Relaxed structures: GeSiO4

Films of GeSiO4 with (001) faces were cut to different thicknesses. Each has the bulk's composition, and bare surfaces. Indices refer to the conventional cell of the ordered crystal (P21). On the tetragonal axes of the simpler crystal in which Si and Ge aren't told apart, (001) is of the type {001}. The in-plane lattice was held at the bulk's, and all atoms relaxed.

The (001) surface of GeSiO4 (P21), 7.0 Å film, relaxed in PBEsol (VASP):
12
Lattice="4.9991 0 0 0 5.038 0 0 0 18.8406" pbc="T T F"
O 2.303 1.866 6.144
Ge 2.8 3.133 7.037
O 4.421 3.744 7.236
O 1.884 4.102 8.175
Si 0.292 4.155 8.552
O 4.986 0.632 9.044
O 4.987 3.151 9.796
Si 4.682 1.636 10.288
O 3.09 1.583 10.665
O 0.553 1.225 11.604
Ge 2.173 0.614 11.804
O 2.67 4.385 12.697

The (001) surface of GeSiO4 (P21), 14.1 Å film, relaxed in PBEsol (VASP):
24
Lattice="4.9991 0 0 0 5.038 0 0 0 25.8761" pbc="T T F"
O 2.305 1.842 6.1
Ge 2.791 3.104 7.005
O 4.407 3.722 7.216
O 1.87 4.053 8.154
Si 0.282 4.114 8.536
O 4.984 0.587 9.045
O 4.957 3.105 9.771
Si 4.648 1.595 10.267
O 3.059 1.505 10.633
O 0.468 1.249 11.634
Ge 2.149 1.011 12.035
O 2.399 4.34 12.341
O 2.549 1.821 13.535
Ge 2.799 3.53 13.841
O 4.48 3.768 14.242
O 1.889 4.024 15.243
Si 0.3 4.114 15.609
O 4.99 0.586 16.105
O 4.963 3.106 16.831
Si 4.666 1.595 17.34
O 3.078 1.534 17.722
O 0.541 1.203 18.66
Ge 2.157 0.585 18.871
O 2.643 4.361 19.776

The (001) surface of GeSiO4 (P21), 21.1 Å film, relaxed in PBEsol (VASP):
36
Lattice="4.9991 0 0 0 5.038 0 0 0 32.9116" pbc="T T F"
O 2.308 1.822 6.086
Ge 2.79 3.091 6.984
O 4.405 3.716 7.191
O 1.867 4.04 8.131
Si 0.279 4.105 8.512
O 4.986 0.578 9.022
O 4.948 3.096 9.746
Si 4.645 1.585 10.244
O 3.056 1.488 10.609
O 0.466 1.245 11.612
Ge 2.146 0.999 12.012
O 2.385 4.327 12.321
O 2.556 1.808 13.51
Ge 2.79 3.519 13.821
O 4.467 3.777 14.223
O 1.876 3.995 15.225
Si 0.291 4.101 15.594
O 4.995 0.569 16.107
O 4.927 3.088 16.805
Si 4.632 1.582 17.318
O 3.046 1.476 17.687
O 0.455 1.258 18.689
Ge 2.133 1 19.091
O 2.367 4.327 19.401
O 2.538 1.808 20.591
Ge 2.776 3.518 20.899
O 4.456 3.764 21.3
O 1.866 4.007 22.303
Si 0.277 4.104 22.668
O 4.974 0.577 23.166
O 4.936 3.097 23.89
Si 4.643 1.586 24.399
O 3.055 1.521 24.781
O 0.517 1.197 25.721
Ge 2.132 0.572 25.928
O 2.614 4.341 26.826
